Relaxed structures: AlBNP

In AlBNP, every P atom was replaced by As or Sb. Each began in the structure of AlBNP, and the atoms and the lattice relaxed within its symmetry.

AlBNP (Cm), unstable to distortion according to a learned potential, relaxed in r2SCAN+rVV10 (VASP):
{"group": "Cm", "cell": {"a": 15.687, "b": 2.917, "c": 4.435, "beta": 92.55}, "sites": [["Al", "2a", 0.0874, 0.5, 0.3501], ["Al", "2a", 0.2834, 0.5, 0.1158], ["B", "2a", 0.0088, 0, 0.0823], ["B", "2a", 0.2261, 0, 0.6063], ["N", "2a", 0.2066, 0.5, 0.4398], ["N", "2a", 0.2616, 0, 0.8918], ["P", "2a", 0.0071, 0.5, 0.8073], ["P", "2a", 0.4191, 0.5, 0.3732]]}

AlBNP (Cm), unstable to distortion according to a learned potential, relaxed in rev-vdW-DF2 (VASP):
{"group": "Cm", "cell": {"a": 15.754, "b": 2.927, "c": 4.453, "beta": 92.04}, "sites": [["Al", "2a", 0.0875, 0.5, 0.3499], ["Al", "2a", 0.2841, 0.5, 0.1141], ["B", "2a", 0.0086, 0, 0.0838], ["B", "2a", 0.2261, 0, 0.6051], ["N", "2a", 0.2067, 0.5, 0.4406], ["N", "2a", 0.2619, 0, 0.8891], ["P", "2a", 0.0065, 0.5, 0.808], ["P", "2a", 0.4186, 0.5, 0.376]]}

AlBNP (Cm), unstable to distortion according to a learned potential, relaxed in optB88-vdW (CP2K):
{"group": "Cm", "cell": {"a": 15.82, "b": 2.941, "c": 4.468, "beta": 91.89}, "sites": [["Al", "2a", 0.088, 0.5, 0.3525], ["Al", "2a", 0.2831, 0.5, 0.1091], ["B", "2a", 0.0092, 0, 0.087], ["B", "2a", 0.2261, 0, 0.6049], ["N", "2a", 0.2069, 0.5, 0.438], ["N", "2a", 0.2609, 0, 0.8889], ["P", "2a", 0.0088, 0.5, 0.8161], ["P", "2a", 0.4169, 0.5, 0.3702]]}

AlBNAs (Cm), unstable to distortion according to a learned potential, relaxed in r2SCAN+rVV10 (VASP):
{"group": "Cm", "cell": {"a": 15.989, "b": 2.989, "c": 4.587, "beta": 93.39}, "sites": [["Al", "2a", 0.091, 0.5, 0.3556], ["Al", "2a", 0.2762, 0.5, 0.1001], ["As", "2a", 0.011, 0.5, 0.8149], ["As", "2a", 0.4156, 0.5, 0.3686], ["B", "2a", 0.0157, 0, 0.1075], ["B", "2a", 0.2268, 0, 0.5995], ["N", "2a", 0.2094, 0.5, 0.4333], ["N", "2a", 0.2543, 0, 0.8871]]}

AlBNAs (Cm), unstable to distortion according to a learned potential, relaxed in rev-vdW-DF2 (VASP):
{"group": "Cm", "cell": {"a": 16.061, "b": 3.001, "c": 4.619, "beta": 93.11}, "sites": [["Al", "2a", 0.0912, 0.5, 0.3565], ["Al", "2a", 0.2762, 0.5, 0.0978], ["As", "2a", 0.0104, 0.5, 0.8157], ["As", "2a", 0.4152, 0.5, 0.3707], ["B", "2a", 0.0163, 0, 0.1107], ["B", "2a", 0.2269, 0, 0.5975], ["N", "2a", 0.2098, 0.5, 0.4333], ["N", "2a", 0.254, 0, 0.8844]]}

AlBNAs (Cm), unstable to distortion according to a learned potential, relaxed in optB88-vdW (CP2K):
{"group": "Cm", "cell": {"a": 16.148, "b": 3.018, "c": 4.628, "beta": 93.04}, "sites": [["Al", "2a", 0.0915, 0.5, 0.3574], ["Al", "2a", 0.2755, 0.5, 0.0949], ["As", "2a", 0.0115, 0.5, 0.8199], ["As", "2a", 0.4141, 0.5, 0.3668], ["B", "2a", 0.0172, 0, 0.1133], ["B", "2a", 0.227, 0, 0.5984], ["N", "2a", 0.2096, 0.5, 0.4313], ["N", "2a", 0.2535, 0, 0.8848]]}

AlBNSb (Cm), relaxed in rev-vdW-DF2 (VASP):
{"group": "Cm", "cell": {"a": 16.751, "b": 3.054, "c": 4.931, "beta": 91.86}, "sites": [["Al", "2a", 0.0989, 0.5, 0.3809], ["Al", "2a", 0.2646, 0.5, 0.0606], ["B", "2a", 0.0321, 0, 0.1764], ["B", "2a", 0.2276, 0, 0.5805], ["N", "2a", 0.2144, 0.5, 0.4181], ["N", "2a", 0.2431, 0, 0.8589], ["Sb", "2a", 0.0108, 0.5, 0.8374], ["Sb", "2a", 0.4086, 0.5, 0.3539]]}

AlBNSb (Cm), relaxed in optB88-vdW (CP2K):
{"group": "Cm", "cell": {"a": 16.9, "b": 3.099, "c": 4.936, "beta": 92.66}, "sites": [["Al", "2a", 0.0988, 0.5, 0.3781], ["Al", "2a", 0.2629, 0.5, 0.061], ["B", "2a", 0.0325, 0, 0.1767], ["B", "2a", 0.2273, 0, 0.5833], ["N", "2a", 0.2135, 0.5, 0.4168], ["N", "2a", 0.2424, 0, 0.862], ["Sb", "2a", 0.0144, 0.5, 0.8396], ["Sb", "2a", 0.4083, 0.5, 0.3491]]}

AlBNAs (Cm), held on the lattice of AlBNP, relaxed in r2SCAN+rVV10 (VASP):
{"group": "Cm", "cell": {"a": 15.687, "b": 2.917, "c": 4.437, "beta": 92.54}, "sites": [["Al", "2a", 0.0903, 0.5, 0.3545], ["Al", "2a", 0.2801, 0.5, 0.0972], ["As", "2a", 0.0084, 0.5, 0.8162], ["As", "2a", 0.4135, 0.5, 0.3882], ["B", "2a", 0.0139, 0, 0.1162], ["B", "2a", 0.2266, 0, 0.5896], ["N", "2a", 0.2081, 0.5, 0.4269], ["N", "2a", 0.2591, 0, 0.878]]}

AlBNAs (Cm), held on the lattice of AlBNP, relaxed in rev-vdW-DF2 (VASP):
{"group": "Cm", "cell": {"a": 15.756, "b": 2.927, "c": 4.452, "beta": 92.04}, "sites": [["Al", "2a", 0.0904, 0.5, 0.3552], ["Al", "2a", 0.2808, 0.5, 0.0935], ["As", "2a", 0.0077, 0.5, 0.8183], ["As", "2a", 0.4125, 0.5, 0.3931], ["B", "2a", 0.014, 0, 0.1209], ["B", "2a", 0.2267, 0, 0.5863], ["N", "2a", 0.2083, 0.5, 0.4256], ["N", "2a", 0.2595, 0, 0.8736]]}

AlBNAs (Cm), held on the lattice of AlBNP, relaxed in optB88-vdW (CP2K):
{"group": "Cm", "cell": {"a": 15.821, "b": 2.941, "c": 4.467, "beta": 91.88}, "sites": [["Al", "2a", 0.0909, 0.5, 0.3531], ["Al", "2a", 0.2797, 0.5, 0.0932], ["As", "2a", 0.0091, 0.5, 0.819], ["As", "2a", 0.4121, 0.5, 0.3867], ["B", "2a", 0.0153, 0, 0.1194], ["B", "2a", 0.2264, 0, 0.5905], ["N", "2a", 0.2082, 0.5, 0.4271], ["N", "2a", 0.2582, 0, 0.8776]]}
